Relaxed structures: Ti4C2PSe

Films of Ti4C2PSe with (11-20) faces were cut to different thicknesses. Each has the bulk's composition, and bare surfaces. The in-plane lattice was held at the bulk's, and all atoms relaxed.

The (11-20) surface of Ti4C2PSe (P-6m2), 4.8 Å film, relaxed in r2SCAN:
24
Lattice="11.532 0 0 0 5.5893 0 0 0 16.1858" pbc="T T F"
Se 5.766 1.223 5.935
P 0 2.46 6.203
Ti 1.743 0.818 6.635
Ti 9.789 0.818 6.635
Ti 3.91 2.937 6.616
Ti 7.622 2.937 6.616
C 2.857 4.65 6.648
C 8.675 4.65 6.648
Ti 3.997 0.032 8.093
Ti 7.535 0.032 8.093
C 2.852 1.868 8.093
C 8.68 1.868 8.093
Ti 1.616 3.672 8.093
Ti 9.916 3.672 8.093
Se 5.766 3.818 8.093
P 0 5.533 8.093
C 2.857 4.65 9.538
C 8.675 4.65 9.538
Ti 1.743 0.818 9.551
Ti 9.789 0.818 9.551
Ti 3.91 2.937 9.57
Ti 7.622 2.937 9.57
P 0 2.46 9.983
Se 5.766 1.223 10.251

The (11-20) surface of Ti4C2PSe (P-6m2), 4.8 Å film, relaxed in PBEsol:
24
Lattice="11.4968 0 0 0 5.5177 0 0 0 16.1858" pbc="T T F"
Se 5.748 1.128 6.035
P 0 2.448 6.324
Ti 1.766 0.818 6.641
Ti 9.731 0.818 6.641
Ti 3.908 2.891 6.619
Ti 7.589 2.891 6.619
C 2.858 4.596 6.648
C 8.639 4.596 6.648
Ti 4.015 0.044 8.093
Ti 7.482 0.044 8.093
C 2.857 1.855 8.093
C 8.64 1.855 8.093
Ti 1.619 3.64 8.093
Ti 9.877 3.64 8.093
Se 5.748 3.731 8.093
P 0 5.514 8.093
Ti 1.766 0.818 9.545
Ti 9.731 0.818 9.545
C 2.858 4.596 9.538
C 8.639 4.596 9.538
Ti 3.908 2.891 9.567
Ti 7.589 2.891 9.567
P 0 2.448 9.862
Se 5.748 1.128 10.15

The (11-20) surface of Ti4C2PSe (P-6m2), 6.4 Å film, relaxed in r2SCAN:
32
Lattice="11.532 0 0 0 5.5893 0 0 0 17.7788" pbc="T T F"
Se 5.766 1.266 5.856
P 0 2.514 6.22
Ti 3.947 2.954 6.639
Ti 7.585 2.954 6.639
C 2.854 4.649 6.637
C 8.678 4.649 6.637
Ti 1.69 0.809 6.67
Ti 9.842 0.809 6.67
Ti 1.64 3.655 8.027
Ti 9.892 3.655 8.027
Ti 3.946 0.023 8.091
Ti 7.586 0.023 8.091
C 2.836 1.853 8.051
C 8.696 1.853 8.051
Se 5.766 3.817 8.089
P 0 5.504 8.08
Se 5.766 1.022 9.69
P 0 2.71 9.698
Ti 3.946 2.818 9.688
Ti 7.586 2.818 9.688
C 2.836 4.647 9.728
C 8.696 4.647 9.728
Ti 1.64 0.86 9.752
Ti 9.892 0.86 9.752
Ti 3.947 0.16 11.139
Ti 7.585 0.16 11.139
C 2.854 1.854 11.142
C 8.678 1.854 11.142
Ti 1.69 3.604 11.109
Ti 9.842 3.604 11.109
P 0 5.309 11.558
Se 5.766 4.061 11.923

The (11-20) surface of Ti4C2PSe (P-6m2), 6.4 Å film, relaxed in PBEsol:
32
Lattice="11.4968 0 0 0 5.5177 0 0 0 17.7788" pbc="T T F"
Se 5.748 1.143 6.012
P 0 2.512 6.329
C 2.85 4.595 6.645
C 8.647 4.595 6.645
Ti 1.696 0.809 6.685
Ti 9.801 0.809 6.685
Ti 3.934 2.9 6.661
Ti 7.562 2.9 6.661
Ti 3.96 0.035 8.081
Ti 7.537 0.035 8.081
C 2.832 1.838 8.071
C 8.665 1.838 8.071
Ti 1.652 3.627 8.051
Ti 9.845 3.627 8.051
Se 5.748 3.744 8.098
P 0 5.455 8.094
Ti 1.652 0.868 9.728
Ti 9.845 0.868 9.728
Se 5.748 0.985 9.68
P 0 2.697 9.685
Ti 3.96 2.794 9.698
Ti 7.537 2.794 9.698
C 2.832 4.597 9.708
C 8.665 4.597 9.708
Ti 3.934 0.141 11.118
Ti 7.562 0.141 11.118
C 2.85 1.836 11.134
C 8.647 1.836 11.134
Ti 1.696 3.568 11.094
Ti 9.801 3.568 11.094
P 0 5.271 11.45
Se 5.748 3.902 11.766

The (11-20) surface of Ti4C2PSe (P-6m2), 8.0 Å film, relaxed in r2SCAN:
40
Lattice="11.532 0 0 0 5.5893 0 0 0 19.3717" pbc="T T F"
Se 5.766 1.28 5.806
P 0 2.498 6.174
Ti 3.923 2.93 6.608
Ti 7.608 2.93 6.608
Ti 1.693 0.825 6.662
Ti 9.839 0.825 6.662
C 2.846 4.645 6.657
C 8.686 4.645 6.657
C 2.847 1.861 8.048
C 8.685 1.861 8.048
Se 5.766 3.787 8.021
Ti 3.954 0.005 8.076
Ti 7.578 0.005 8.076
Ti 1.639 3.679 8.063
Ti 9.893 3.679 8.063
P 0 5.54 8.091
Ti 1.714 0.909 9.686
Ti 9.818 0.909 9.686
Se 5.766 0.982 9.686
P 0 2.738 9.686
Ti 3.926 2.814 9.686
Ti 7.606 2.814 9.686
C 2.839 4.657 9.686
C 8.693 4.657 9.686
Ti 3.954 0.005 11.295
Ti 7.578 0.005 11.295
C 2.847 1.861 11.324
C 8.685 1.861 11.324
Ti 1.639 3.679 11.309
Ti 9.893 3.679 11.309
P 0 5.54 11.281
Se 5.766 3.787 11.35
Ti 1.693 0.825 12.71
Ti 9.839 0.825 12.71
C 2.846 4.645 12.715
C 8.686 4.645 12.715
Ti 3.923 2.93 12.763
Ti 7.608 2.93 12.763
P 0 2.498 13.198
Se 5.766 1.28 13.566

The (11-20) surface of Ti4C2PSe (P-6m2), 8.0 Å film, relaxed in PBEsol:
40
Lattice="11.4968 0 0 0 5.5177 0 0 0 19.3717" pbc="T T F"
Se 5.748 1.15 5.982
P 0 2.499 6.301
Ti 3.911 2.881 6.639
Ti 7.586 2.881 6.639
Ti 1.697 0.822 6.69
Ti 9.8 0.822 6.69
C 2.838 4.589 6.671
C 8.659 4.589 6.671
Se 5.748 3.72 8.045
Ti 3.965 0.017 8.078
Ti 7.531 0.017 8.078
C 2.841 1.844 8.073
C 8.656 1.844 8.073
Ti 1.645 3.643 8.088
Ti 9.852 3.643 8.088
P 0 5.489 8.123
Ti 1.727 0.901 9.686
Ti 9.769 0.901 9.686
Se 5.748 0.963 9.686
P 0 2.709 9.686
Ti 3.93 2.786 9.686
Ti 7.567 2.786 9.686
C 2.84 4.605 9.686
C 8.657 4.605 9.686
P 0 5.489 11.248
Ti 3.965 0.017 11.294
Ti 7.531 0.017 11.294
C 2.841 1.844 11.299
C 8.656 1.844 11.299
Ti 1.645 3.643 11.283
Ti 9.852 3.643 11.283
Se 5.748 3.72 11.327
Ti 1.697 0.822 12.682
Ti 9.8 0.822 12.682
Ti 3.911 2.881 12.733
Ti 7.586 2.881 12.733
C 2.838 4.589 12.701
C 8.659 4.589 12.701
P 0 2.499 13.071
Se 5.748 1.15 13.39
